Crystal record: Pt5PdTe12 (C2/m)

Pt5PdTe12 was built from Pt5PdSe12 (C2/m) by replacing Se by Te.

How was it computed?
We optimised the atoms and lattice with plane-wave r2SCAN+D3(BJ) in VASP, keeping the symmetry. For comparison we relaxed it with rev-vdW-DF2 (VASP).

Computing times, on virtual CPUs of a shared Intel Xeon server
Method | k-points | One run
r2SCAN+D3(BJ) (VASP) | 6×6×3 | not given
r2SCAN+D3(BJ) (GPAW) | 6×6×3 | 35 min on 8 CPUs
rev-vdW-DF2 (VASP) | 6×6×3 | not given
r2SCAN-L (VASP) | 6×6×3 | not given
One run is the wall time to compute the 18-atom cell from scratch, at fixed geometry with those k-points, plus any analysis of its bands, orbitals and charges, which differs between methods.

The density of states is a broadened average over interpolated bands, and can be 20% or more from the value at the Fermi level itself.

Where are the atoms?
The crystal is monoclinic (C2/m). Its primitive cell in fractional coordinates:
a, b, c = 6.922, 6.922, 11.494 Å; α, β, γ = 95.7°, 95.7°, 120.06°
Te 0.1268 0.1268 0.3781
Te 0.8732 0.8732 0.6219
Te 0.2944 0.2944 0.8766
Te 0.7056 0.7056 0.1234
Te 0.7926 0.4587 0.377
Te 0.2074 0.5413 0.623
Te 0.5413 0.2074 0.623
Te 0.4587 0.7926 0.377
Te 0.0405 0.3759 0.1237
Te 0.9595 0.6241 0.8763
Te 0.6241 0.9595 0.8763
Te 0.3759 0.0405 0.1237
Pd 0 0 0
Pt 0.5 0.5 0.5
Pt 0.6666 0.3334 0
Pt 0.3334 0.6666 0
Pt 0.8334 0.1666 0.5
Pt 0.1666 0.8334 0.5

What does the calculation predict?
Property | r2SCAN+D3(BJ) | rev-vdW-DF2
Formation energy (eV/atom) | −0.407 | −0.344
Volume per atom (Å³) | 25.95 | 26.03
Density of states within 0.4 eV of E_F (states/eV per atom) | 0.34 | 0.40

It has no band gap in r2SCAN+D3(BJ), and the states at the Fermi level are mainly Te p and Pt d.